Crystal record: Li2Co3SbO8 (R-3m)

The starting structure is Materials Project mp-761676.

VASP relaxed the atoms and the lattice in PBE+U, with PBE PAW potentials (Li_sv, O, Co, Sb), a 520 eV cutoff, Gaussian smearing of 0.05 eV, U = 3.32 eV on Co d and 5×5×5 k-points along the computed cell's own vectors. r2SCAN was run once at that geometry, with no U, from the same starting spins. The spins are collinear and spin–orbit coupling is left out, so no moment has an orbital part. An atom's moment is the part within a sphere round it, so the atoms' moments needn't add up to the cell's.

Computing times, on virtual CPUs of a shared Intel Xeon server
Method | k-points | Work | Runs | Total CPU time
PBE+U (VASP) | 5×5×5 | 1 cell of 14 atoms, relaxed | 17 | 3.8 h
r2SCAN (VASP) | 5×5×5 | 1 cell of 14 atoms, fixed geometry | 1 | 9 min
A total includes any relaxation, mostly from another method's geometry, and further runs for band edges, spin states, other properties or references, whose cells and meshes can differ.

The PBE+U formation energy is against the pure elements, each relaxed by the same method but with no U on Co. It includes the fitted corrections of Wang et al. (2021) that the Materials Project uses: −0.687 eV for each O and −1.638 eV for each Co. In a test on known compounds, such values lay typically 0.05 eV per atom from measured enthalpies, and over 0.18 in one case of ten. It doesn't show whether the crystal is stable against other compounds.

Property | Method and value
Net spin moment of the 14-atom cell | PBE+U gives 0.00 μB, r2SCAN gives 0.01 μB
Formation energy | PBE+U gives −1.764 eV/atom
Volume | PBE+U gives 10.01 Å³ per atom

In PBE+U the state given has no atom with a moment of 0.1 μB or more, and a gap at the computed k-points. Its spins started with sizes of 0.6 μB on Co. The crystal was first relaxed from a start with parallel spins, and two other patterns of signs were then tried at that geometry. Both ended with much the same moments as the first. An order that wasn't tried may lie lower. The same was done from high starting moments on Co, which ended 85 meV per atom higher, with up to 3.1 μB on Co. The relaxation kept the symmetry of the atoms and their starting spins. Any distortions of under 0.02 Å were then averaged out.

The crystal is trigonal (R-3m). Its 14-atom cell in JSON:
{"lattice_angstrom": [[2.8882, 1.6675, 4.8483], [-2.8882, 1.6675, 4.8483], [0.0, -3.335, 4.8483]], "species": ["Li", "Li", "O", "O", "O", "O", "O", "O", "O", "O", "Co", "Co", "Co", "Sb"], "fractional": [[0.1267, 0.1267, 0.1267], [0.8733, 0.8733, 0.8733], [0.2565, 0.2565, 0.7153], [0.2565, 0.7153, 0.2565], [0.7341, 0.7341, 0.7341], [0.7153, 0.2565, 0.2565], [0.2847, 0.7435, 0.7435], [0.2659, 0.2659, 0.2659], [0.7435, 0.2847, 0.7435], [0.7435, 0.7435, 0.2847], [0.5, 0.0, 0.5], [0.5, 0.5, 0.0], [0.0, 0.5, 0.5], [0.5, 0.5, 0.5]]}

Spin moments in μB, in the same order of atoms:
PBE+U: 0.00 0.00 0.00 0.00 0.00 0.00 0.00 0.00 0.00 0.00 0.00 0.00 0.00 0.00
r2SCAN: 0.00 0.00 0.00 0.00 0.00 0.00 0.00 0.00 0.00 0.00 0.00 0.00 0.00 0.00